Relaxed structures: OsP2

A uniaxial stress strained OsP2 along [100]. Positive strain is tensile. The atoms and the rest of the lattice relaxed, so that the only stress is the imposed one.

OsP2 (Pnnm), relaxed in LDA (VASP):
{"group": "Pnnm", "cell": {"a": 5.088, "b": 5.882, "c": 2.909}, "sites": [["Os", "2a", 0, 0, 0], ["P", "4g", 0.1623, 0.3717, 0]]}

OsP2 (Pnnm), -2% uniaxial strain along [100], relaxed in PBEsol (our DFT code):
{"group": "Pnnm", "cell": {"a": 4.992, "b": 5.916, "c": 2.933}, "sites": [["Os", "2a", 0, 0, 0], ["P", "4g", 0.1613, 0.3707, 0]]}

OsP2 (Pnnm), -2% uniaxial strain along [100], relaxed in LDA (VASP):
{"group": "Pnnm", "cell": {"a": 4.987, "b": 5.909, "c": 2.931}, "sites": [["Os", "2a", 0, 0, 0], ["P", "4g", 0.1611, 0.3709, 0]]}

OsP2 (Pnnm), -2% uniaxial strain along [100], relaxed in r2SCAN (our DFT code):
{"group": "Pnnm", "cell": {"a": 4.999, "b": 5.933, "c": 2.965}, "sites": [["Os", "2a", 0, 0, 0], ["P", "4g", 0.1622, 0.3721, 0]]}

OsP2 (Pnnm), -1% uniaxial strain along [100], relaxed in PBEsol (our DFT code):
{"group": "Pnnm", "cell": {"a": 5.043, "b": 5.902, "c": 2.921}, "sites": [["Os", "2a", 0, 0, 0], ["P", "4g", 0.1619, 0.3711, 0]]}

OsP2 (Pnnm), -1% uniaxial strain along [100], relaxed in LDA (VASP):
{"group": "Pnnm", "cell": {"a": 5.038, "b": 5.896, "c": 2.92}, "sites": [["Os", "2a", 0, 0, 0], ["P", "4g", 0.1617, 0.3713, 0]]}

OsP2 (Pnnm), -1% uniaxial strain along [100], relaxed in r2SCAN (our DFT code):
{"group": "Pnnm", "cell": {"a": 5.05, "b": 5.921, "c": 2.953}, "sites": [["Os", "2a", 0, 0, 0], ["P", "4g", 0.1627, 0.3725, 0]]}

OsP2 (Pnnm), +1% uniaxial strain along [100], relaxed in PBEsol (our DFT code):
{"group": "Pnnm", "cell": {"a": 5.145, "b": 5.875, "c": 2.901}, "sites": [["Os", "2a", 0, 0, 0], ["P", "4g", 0.1631, 0.3719, 0]]}

OsP2 (Pnnm), +1% uniaxial strain along [100], relaxed in LDA (VASP):
{"group": "Pnnm", "cell": {"a": 5.139, "b": 5.869, "c": 2.899}, "sites": [["Os", "2a", 0, 0, 0], ["P", "4g", 0.1629, 0.3721, 0]]}

OsP2 (Pnnm), +1% uniaxial strain along [100], relaxed in r2SCAN (our DFT code):
{"group": "Pnnm", "cell": {"a": 5.152, "b": 5.897, "c": 2.932}, "sites": [["Os", "2a", 0, 0, 0], ["P", "4g", 0.1638, 0.3732, 0]]}

OsP2 (Pnnm), +2% uniaxial strain along [100], relaxed in PBEsol (our DFT code):
{"group": "Pnnm", "cell": {"a": 5.196, "b": 5.863, "c": 2.892}, "sites": [["Os", "2a", 0, 0, 0], ["P", "4g", 0.1637, 0.3723, 0]]}

OsP2 (Pnnm), +2% uniaxial strain along [100], relaxed in LDA (VASP):
{"group": "Pnnm", "cell": {"a": 5.19, "b": 5.856, "c": 2.89}, "sites": [["Os", "2a", 0, 0, 0], ["P", "4g", 0.1635, 0.3724, 0]]}

OsP2 (Pnnm), +2% uniaxial strain along [100], relaxed in r2SCAN (our DFT code):
{"group": "Pnnm", "cell": {"a": 5.203, "b": 5.885, "c": 2.922}, "sites": [["Os", "2a", 0, 0, 0], ["P", "4g", 0.1643, 0.3735, 0]]}

OsP2 (Pnnm), +2% uniaxial strain along [100], other dimensions held, relaxed in PBEsol (our DFT code):
{"group": "Pnnm", "cell": {"a": 5.196, "b": 5.888, "c": 2.911}, "sites": [["Os", "2a", 0, 0, 0], ["P", "4g", 0.164, 0.3721, 0]]}

OsP2 (Pnnm), +2% uniaxial strain along [100], other dimensions held, relaxed in LDA (VASP):
{"group": "Pnnm", "cell": {"a": 5.19, "b": 5.882, "c": 2.909}, "sites": [["Os", "2a", 0, 0, 0], ["P", "4g", 0.1639, 0.3723, 0]]}

OsP2 (Pnnm), +2% uniaxial strain along [100], other dimensions held, relaxed in r2SCAN (our DFT code):
{"group": "Pnnm", "cell": {"a": 5.203, "b": 5.909, "c": 2.942}, "sites": [["Os", "2a", 0, 0, 0], ["P", "4g", 0.1646, 0.3734, 0]]}
